Relaxed structures: Cu2PbO2

In Cu2PbO2, every Pb atom was replaced by Ca, Ge or Sr. Each began in the structure of Cu2PbO2, and the atoms and the lattice relaxed within its symmetry.

Cu2GeO2 (C2/c), relaxed in PBE (GPAW):
{"group": "C2/c", "cell": {"a": 7.744, "b": 8.127, "c": 5.55, "beta": 130.09}, "sites": [["Cu", "4a", 0, 0, 0], ["Cu", "4d", 0.25, 0.25, 0.5], ["Ge", "4e", 0, 0.3901, 0.75], ["O", "8f", 0.1911, 0.4443, 0.2662]]}

Cu2CaO2 (C2/c), held on the lattice of Cu2PbO2, relaxed in PBE (GPAW):
{"group": "C2/c", "cell": {"a": 8.267, "b": 8.443, "c": 6.109, "beta": 132.55}, "sites": [["Ca", "4e", 0, 0.3367, 0.75], ["Cu", "4a", 0, 0, 0], ["Cu", "4d", 0.25, 0.25, 0.5], ["O", "8f", 0.2125, 0.1573, 0.743]]}
